Computed properties of TaSiC2 (P-4m2)

This crystal was modelled from MoSiC2 (R3m; itself made from SiC by substitution) by rearranging the Si and Mo atoms into a pattern of space group Pm, then replacing Mo by V, then replacing V by Ta.

The geometry is from PBE (420 eV cutoff) under symmetry constraints. Values from the machine-learned potential PET-OMat-S and r2SCAN follow a separate relaxation.

Computing times, on virtual CPUs of a shared Intel Xeon (Granite Rapids) server
Method | k-points | One run
PBE | 11×11×8 | 23 s on 1 CPU
r2SCAN | 11×11×8 | 26 s on 1 CPU
PET-OMat-S | n/a | under 1 s on 1 CPU
One run is the wall time to compute the 4-atom cell from scratch, at fixed geometry with those k-points, plus any analysis of its bands, orbitals and charges, which differs between methods.

The density of states is a broadened average over interpolated bands, and can be 20% or more from the value at the Fermi level itself. The formation energy's elemental references include diamond-cubic C. The Fermi velocity is from interpolated bands, which at times puts it 10 to 20% too low.

data_TaSiC2
_symmetry_space_group_name_H-M 'P-4m2'
_symmetry_Int_Tables_number 115
_cell_length_a 3.229
_cell_length_b 3.229
_cell_length_c 4.793
_cell_angle_alpha 90
_cell_angle_beta 90
_cell_angle_gamma 90
loop_
_atom_site_label
_atom_site_fract_x
_atom_site_fract_y
_atom_site_fract_z
C1 0 0.5 0.2756
Si1 0 0 0.5
Ta1 0.5 0.5 0

Formation energy (eV/atom): PBE gives 0.174, PET-OMat-S gives 0.151, r2SCAN gives 0.113
Volume per atom (Å³): PBE gives 12.50, PET-OMat-S gives 12.40, r2SCAN gives 12.34
Bulk modulus (GPa): PBE gives 193, PET-OMat-S gives 189
Density of states at E_F (states/eV per atom): PBE gives 0.51, r2SCAN gives 0.49
Shear modulus (GPa): PBE gives 61, PET-OMat-S gives 57
Debye temperature from elasticity (K): PBE gives 407, PET-OMat-S gives 391
Highest phonon at Γ (cm⁻¹): PBE gives 693, PET-OMat-S gives 712
Mean Fermi velocity (10⁵ m/s): PBE gives 4.1, r2SCAN gives 4.2

It has no band gap in PBE.

At 0 K, PBE finds no imaginary vibration at the zone centre. In PBE it is unstable against its elements.